Trigonal Ba2Zr2V3O12 from first principles

Ba2Zr2V3O12 was derived from Ba2Zr2Ti3O12 (R-3; itself made from La4Ti3O12 by substitution) by replacing Ti by V.

How was it computed?
VASP relaxed the cell in PBEsol, with PBE PAW potentials (O, V_sv, Zr_sv, Ba_sv_GW), a 520 eV cutoff, Gaussian smearing of 0.1 eV. A copy was also relaxed with the machine-learned potential PET-OMat-S.

Computing times, on virtual CPUs of a shared server
Method | k-points | One run
PBEsol (VASP) | 7×7×7 | 9.5 min on 16 CPUs
PET-OMat-S | n/a | under 1 s on 1 CPU
One run is the wall time to compute the 19-atom cell from scratch, at fixed geometry with those k-points, plus any analysis of its bands, orbitals and charges, which differs between methods.

PBEsol often misses the gap of magnetic compounds like this one. The density of states is a broadened average over interpolated bands, and can be 20% or more from the value at the Fermi level itself. Bulk Ba2Zr2V3O12 was computed with parallel spins. At its relaxed geometry under PBEsol, one antiparallel start ends about 100 meV per magnetic atom higher, and no other order was tried.

Where are the atoms?
data_Ba2Zr2V3O12
_symmetry_space_group_name_H-M 'R-3'
_symmetry_Int_Tables_number 148
_cell_length_a 5.327
_cell_length_b 5.327
_cell_length_c 28.031
_cell_angle_alpha 90
_cell_angle_beta 90
_cell_angle_gamma 120
loop_
_atom_site_label
_atom_site_fract_x
_atom_site_fract_y
_atom_site_fract_z
O1 0.5429 0.0035 0.1123
O2 0.0448 0.3284 0.0382
V1 0 0 0
V2 0 0 0.4119
Zr1 0 0 0.2747
Ba1 0 0 0.1349

What is known of its stability?
At 0 K, PET-OMat-S finds it unstable, with imaginary vibration at the zone centre (down to 233i cm⁻¹).

What does the calculation predict?
Formation energy (eV/atom): PBEsol gives −2.868
Spin moment per atom (μB): PBEsol gives 0.16
Volume per atom (Å³): PBEsol gives 12.08, PET-OMat-S gives 13.02
Density of states within 0.4 eV of E_F (states/eV per atom): PBEsol gives 0.42

It has no band gap in PBEsol, and the states at the Fermi level are mainly V d.